Relaxed structures: HgIn

In HgIn, one In atom in 16 was replaced by Ag or Pb. All runs used one cell of 32 atoms, in which the atoms and the lattice relaxed.

HgIn (R-3m), relaxed in PBE (VASP):
{"group": "R-3m", "cell": {"a": 3.564, "c": 14.751}, "sites": [["Hg", "3a", 0, 0, 0], ["In", "3b", 0, 0, 0.5]]}

Ag substituting for In in HgIn (R-3m), 1 in 16, relaxed in PBE (VASP):
{"group": "R-3m", "cell": {"a": 14.529, "c": 14.138}, "sites": [["Ag", "3a", 0, 0, 0], ["Hg", "3b", 0, 0, 0.5], ["Hg", "9d", 0, 0.5, 0.5], ["Hg", "18g", 0, 0.2589, 0.5], ["Hg", "18h", 0.0772, 0.1544, 0.1683], ["In", "9e", 0, 0.5, 0], ["In", "18f", 0, 0.2389, 0], ["In", "18h", 0.0855, 0.1711, 0.6611]]}

Pb substituting for In in HgIn (R-3m), 1 in 16, relaxed in PBE (VASP):
{"group": "R-3m", "cell": {"a": 14.269, "c": 14.771}, "sites": [["Hg", "3b", 0, 0, 0.5], ["Hg", "9d", 0, 0.5, 0.5], ["Hg", "18g", 0, 0.2494, 0.5], ["Hg", "18h", 0.0847, 0.1694, 0.1696], ["In", "9e", 0, 0.5, 0], ["In", "18f", 0, 0.2501, 0], ["In", "18h", 0.0839, 0.1677, 0.666], ["Pb", "3a", 0, 0, 0]]}
